Relaxed structures: Nb4MoCN4

One point defect at a time was put into Nb4MoCN4: N-on-C antisite; Nb vacancy (site 1 of 4); Mo vacancy. The perfect cell has 40 atoms. Its lattice was held, and the atoms relaxed.

A neutral N-on-C antisite in Nb4MoCN4 (P3m1), 40-atom cell, relaxed in r2SCAN:
{"group": "P3m1", "cell": {"a": 5.893, "c": 14.338}, "sites": [["C", "3d", 0.3327, 0.1664, 0.1934], ["Mo", "1a", 0, 0, 0.0999], ["Mo", "3d", 0.5003, 0.0005, 0.1002], ["N", "1b", "1/3", "2/3", 0.0026], ["N", "1b", "1/3", "2/3", 0.1944], ["N", "1b", "1/3", "2/3", 0.4002], ["N", "1b", "1/3", "2/3", 0.6009], ["N", "1b", "1/3", "2/3", 0.8016], ["N", "3d", 0.3334, 0.1667, 0.6009], ["N", "3d", 0.3334, 0.1667, 0.8017], ["N", "3d", 0.3344, 0.1672, 0.4002], ["N", "3d", 0.3354, 0.1677, 0.0024], ["Nb", "1a", 0, 0, 0.2985], ["Nb", "1a", 0, 0, 0.5], ["Nb", "1a", 0, 0, 0.7008], ["Nb", "1a", 0, 0, 0.9016], ["Nb", "3d", 0, 0.5, 0.2986], ["Nb", "3d", 0, 0.5, 0.7008], ["Nb", "3d", 0.5, 0, 0.9017], ["Nb", "3d", 0.5001, 0.0001, 0.5]]}

A neutral N-on-C antisite in Nb4MoCN4 (P3m1), 40-atom cell, relaxed in PBEsol:
{"group": "P3m1", "cell": {"a": 5.856, "c": 14.242}, "sites": [["C", "3d", 0.5002, 0.0005, 0.1938], ["Mo", "1c", "2/3", "1/3", 0.0997], ["Mo", "3d", 0.1668, 0.3336, 0.1], ["N", "1a", 0, 0, 0.0024], ["N", "1a", 0, 0, 0.1948], ["N", "1a", 0, 0, 0.4003], ["N", "1a", 0, 0, 0.6008], ["N", "1a", 0, 0, 0.8015], ["N", "3d", 0.0011, 0.5006, 0.4002], ["N", "3d", 0.0019, 0.501, 0.0023], ["N", "3d", 0.5, 0, 0.8015], ["N", "3d", 0.5, 0, 0.6008], ["Nb", "1c", "2/3", "1/3", 0.2986], ["Nb", "1c", "2/3", "1/3", 0.5], ["Nb", "1c", "2/3", "1/3", 0.7008], ["Nb", "1c", "2/3", "1/3", 0.9016], ["Nb", "3d", 0.1666, 0.3332, 0.2987], ["Nb", "3d", 0.1667, 0.3333, 0.7008], ["Nb", "3d", 0.1667, 0.3334, 0.9017], ["Nb", "3d", 0.1667, 0.3334, 0.5]]}

A neutral Nb vacancy (site 1 of 4) in Nb4MoCN4 (P3m1), 40-atom cell, relaxed in r2SCAN:
{"group": "P3m1", "cell": {"a": 5.893, "c": 14.338}, "sites": [["C", "1a", 0, 0, 0.1963], ["C", "3d", 0.0154, 0.5077, 0.1937], ["Mo", "1c", "2/3", "1/3", 0.1089], ["Mo", "3d", 0.1678, 0.3356, 0.1008], ["N", "1a", 0, 0, 0.0017], ["N", "1a", 0, 0, 0.3981], ["N", "1a", 0, 0, 0.6011], ["N", "1a", 0, 0, 0.8013], ["N", "3d", 0.0182, 0.5091, 0.4015], ["N", "3d", 0.5003, 0.0007, 0.0044], ["N", "3d", 0.5007, 0.0014, 0.5988], ["N", "3d", 0.5007, 0.0014, 0.8015], ["Nb", "1c", "2/3", "1/3", 0.4893], ["Nb", "1c", "2/3", "1/3", 0.6986], ["Nb", "1c", "2/3", "1/3", 0.9033], ["Nb", "3d", 0.1665, 0.3331, 0.6999], ["Nb", "3d", 0.1666, 0.3332, 0.9019], ["Nb", "3d", 0.1682, 0.3364, 0.4991], ["Nb", "3d", 0.1734, 0.3468, 0.2991]]}

A neutral Nb vacancy (site 1 of 4) in Nb4MoCN4 (P3m1), 40-atom cell, relaxed in PBEsol:
{"group": "P3m1", "cell": {"a": 5.856, "c": 14.242}, "sites": [["C", "1a", 0, 0, 0.1961], ["C", "3d", 0.0156, 0.5078, 0.1939], ["Mo", "1c", "2/3", "1/3", 0.1083], ["Mo", "3d", 0.1677, 0.3353, 0.1005], ["N", "1a", 0, 0, 0.0015], ["N", "1a", 0, 0, 0.3987], ["N", "1a", 0, 0, 0.6012], ["N", "1a", 0, 0, 0.8011], ["N", "3d", 0.0185, 0.5092, 0.4019], ["N", "3d", 0.5005, 0.001, 0.0042], ["N", "3d", 0.5008, 0.0015, 0.8013], ["N", "3d", 0.5008, 0.0015, 0.5988], ["Nb", "1c", "2/3", "1/3", 0.4895], ["Nb", "1c", "2/3", "1/3", 0.6986], ["Nb", "1c", "2/3", "1/3", 0.9032], ["Nb", "3d", 0.1666, 0.3331, 0.7], ["Nb", "3d", 0.1666, 0.3332, 0.9019], ["Nb", "3d", 0.1681, 0.3362, 0.4992], ["Nb", "3d", 0.1725, 0.3451, 0.2993]]}

A neutral Mo vacancy in Nb4MoCN4 (P3m1), 40-atom cell, relaxed in r2SCAN:
{"group": "P3m1", "cell": {"a": 5.893, "c": 14.338}, "sites": [["C", "1a", 0, 0, 0.1927], ["C", "3d", 0.0249, 0.5124, 0.1961], ["Mo", "3d", 0.171, 0.342, 0.1017], ["N", "1a", 0, 0, 0.0043], ["N", "1a", 0, 0, 0.403], ["N", "1a", 0, 0, 0.6006], ["N", "1a", 0, 0, 0.8008], ["N", "3d", 0.0176, 0.5088, 0.9988], ["N", "3d", 0.5004, 0.0007, 0.8028], ["N", "3d", 0.5005, 0.0009, 0.3988], ["N", "3d", 0.5009, 0.0018, 0.6006], ["Nb", "1c", "2/3", "1/3", 0.2859], ["Nb", "1c", "2/3", "1/3", 0.4975], ["Nb", "1c", "2/3", "1/3", 0.7028], ["Nb", "1c", "2/3", "1/3", 0.9126], ["Nb", "3d", 0.1665, 0.3329, 0.7015], ["Nb", "3d", 0.1665, 0.333, 0.4994], ["Nb", "3d", 0.1676, 0.3353, 0.2975], ["Nb", "3d", 0.1687, 0.3374, 0.9027]]}

A neutral Mo vacancy in Nb4MoCN4 (P3m1), 40-atom cell, relaxed in PBEsol:
{"group": "P3m1", "cell": {"a": 5.856, "c": 14.242}, "sites": [["C", "1b", "1/3", "2/3", 0.193], ["C", "3d", 0.3586, 0.1793, 0.1963], ["Mo", "3d", 0.5038, 0.0077, 0.1012], ["N", "1b", "1/3", "2/3", 0.0038], ["N", "1b", "1/3", "2/3", 0.403], ["N", "1b", "1/3", "2/3", 0.6006], ["N", "1b", "1/3", "2/3", 0.8005], ["N", "3d", 0.3314, 0.1657, 0.6006], ["N", "3d", 0.3319, 0.166, 0.3989], ["N", "3d", 0.3324, 0.1662, 0.8026], ["N", "3d", 0.3508, 0.1754, 0.9989], ["Nb", "1a", 0, 0, 0.287], ["Nb", "1a", 0, 0, 0.4977], ["Nb", "1a", 0, 0, 0.7027], ["Nb", "1a", 0, 0, 0.9122], ["Nb", "3d", 0.0002, 0.5001, 0.4995], ["Nb", "3d", 0.0003, 0.5002, 0.7014], ["Nb", "3d", 0.5007, 0.0013, 0.2977], ["Nb", "3d", 0.5018, 0.0036, 0.9026]]}
